Crystal record: AgFeMo2O8 (P2/c)

The starting structure is Materials Project mp-1212730.

Method
VASP relaxed the atoms and the lattice in PBE+U, with PBE PAW potentials (O, Fe_pv, Mo_pv, Ag), a 520 eV cutoff, Gaussian smearing of 0.05 eV, U = 5.3 eV on Fe d, U = 4.38 eV on Mo d and 2×4×5 k-points along the computed cell's own vectors. r2SCAN was run once at that geometry, with no U, from the same starting spins. The spins are collinear and spin–orbit coupling is left out, so no moment has an orbital part. An atom's moment is the part within a sphere round it, so the atoms' moments needn't add up to the cell's. In a test, such moments on V to Ni lay typically 0.2 to 0.4 μB from measured ordered moments. In a test, a search of spin orders like the one below ended with antiparallel spins for three in four known antiferromagnets, and with parallel ones for seven in eight ferromagnets.

Computing times, on virtual CPUs of a shared server
Method | k-points | Work | Runs | Total CPU time
PBE+U (VASP) | 2×4×5 | 1 cell of 24 atoms, relaxed | 3 | 88 min
r2SCAN (VASP) | 2×4×5 | 1 cell of 24 atoms, fixed geometry | 1 | 79 min
A total includes any relaxation, mostly from another method's geometry, and further runs for band edges, spin states, other properties or references, whose cells and meshes can differ.

The PBE+U formation energy is against the pure elements, each relaxed by the same method but with no U on Fe or Mo. It includes the fitted corrections of Wang et al. (2021) that the Materials Project uses: −0.687 eV for each O, −2.256 eV for each Fe and −3.202 eV for each Mo. In a test on known compounds, such values lay typically 0.05 eV per atom from measured enthalpies, and over 0.18 in one case of ten. It doesn't show whether the crystal is stable against other compounds.

Structure
The crystal is monoclinic (P2/c). Its 24-atom cell in POSCAR format:
AgFeMo2O8
1.0
10.0853 0 0.0342
0 5.8385 0
-0.0151 0 5.0081
O Fe Mo Ag
16 2 4 2
Direct
0.653 0.3706 0.3782
0.347 0.6294 0.6218
0.347 0.3706 0.1218
0.653 0.6294 0.8782
0.6738 0.9074 0.4484
0.3262 0.0926 0.5516
0.3262 0.9074 0.0516
0.6738 0.0926 0.9484
0.8763 0.8765 0.0722
0.1237 0.1235 0.9278
0.1237 0.8765 0.4278
0.8763 0.1235 0.5722
0.8919 0.3759 0.0908
0.1081 0.6241 0.9092
0.1081 0.3759 0.4092
0.8919 0.6241 0.5908
0 0.6675 0.25
0 0.3325 0.75
0.7678 0.8188 0.7536
0.2322 0.1812 0.2464
0.2322 0.8188 0.7464
0.7678 0.1812 0.2536
0.5 0.698 0.25
0.5 0.302 0.75

Spin moments in μB, in the same order of atoms:
PBE+U: 0.02 0.02 0.02 0.02 0.02 0.02 0.02 0.02 0.10 0.10 0.10 0.10 0.10 0.10 0.10 0.10 4.30 4.30 0.05 0.05 0.05 0.05 0.01 0.01
r2SCAN: 0.02 0.02 0.02 0.02 0.04 0.04 0.04 0.04 0.13 0.13 0.13 0.13 0.13 0.13 0.13 0.13 4.10 4.10 0.04 0.04 0.04 0.04 0.02 0.02

Results
Property | Method and value
Net spin moment of the 24-atom cell | PBE+U gives 10.00 μB, r2SCAN gives 10.00 μB
Formation energy | PBE+U gives −1.750 eV/atom
Volume | PBE+U gives 12.29 Å³ per atom

In PBE+U the state given has parallel spins, and a gap at the computed k-points. Its spins started with sizes of 5 μB on Fe and 1 μB on Mo. The crystal was first relaxed from a start with parallel spins, and one other pattern of signs was then tried at that geometry. The first state is the one given. The other had antiparallel spins that cancel, and lay within 1 meV per atom of Fe of it, above or below. So small a difference leaves the true order open. The relaxation kept the symmetry of the atoms and their starting spins. Any distortions of under 0.02 Å were then averaged out.